Trigonal Mg2ZnSi3N6 from first principles

This crystal was built from ZnSiN2 (P3m1; itself made from BN by substitution) by replacing 66.7% of the Zn by Mg in an ordered pattern.

Method
Structure relaxed by PBE in our DFT code. Also run on that structure: the hybrid HSE06+D3(BJ) (VASP). Relaxed separately: the machine-learned potential PET-OMAD-S.

Computing times, on virtual CPUs of a shared Intel Xeon (Granite Rapids) server
Method | k-points | One run
PBE (our DFT code) | 5×6×6 | 52 s on 1 CPU
HSE06+D3(BJ) (VASP) | 3×3×3 | not given
PET-OMAD-S | n/a | under 1 s on 1 CPU
One run is the wall time to compute the 12-atom cell from scratch, at fixed geometry with those k-points, plus any analysis of its bands, orbitals and charges, which differs between methods.

Properties
Property | PBE | HSE06+D3(BJ) | PET-OMAD-S
Band gap (eV) | 1.21 | 2.46 | n/a
Formation energy (eV/atom) | −0.682 | n/a | −0.855
Volume per atom (Å³) | 10.96 | n/a | 10.72
Bulk modulus (GPa) | 153 | n/a | 164
Harmonic-mean electron mass (m_e) | 0.266 | n/a | n/a
Shear modulus (GPa) | 86 | n/a | 89

In PBE the gap is direct in this ordered cell; the valence edge is mainly N p; the conduction edge is mainly N s and Si s.

Stability
At 0 K, PBE finds no imaginary vibration at the zone centre. Its PBE energy of mixing from ZnSiN2 and MgSiN2 in the P3m1 structure is −8 meV/atom.

Structure
The crystal is trigonal (P31m). Its primitive cell in extended XYZ format, in Å:
12
Lattice="0 0 5.3059 0 5.3491 0 -4.6324 -2.6745 0" pbc="T T T"
N 0 5.338 3.522
N -3.098 0.005 3.522
N -1.535 2.68 3.522
N -3.088 -1.783 0.537
N -1.544 0.892 0.537
N 0 3.566 0.544
Si 0 5.345 5.171
Si -3.092 0.002 5.171
Si -1.54 2.677 5.171
Mg -3.088 -1.783 2.707
Mg -1.544 0.892 2.707
Zn 0 3.566 2.702

Mg has 4 N at 1.97 to 2.17 Å; Zn has 4 N at 1.95 to 2.16 Å; Si has 4 N at 1.65 to 1.91 Å.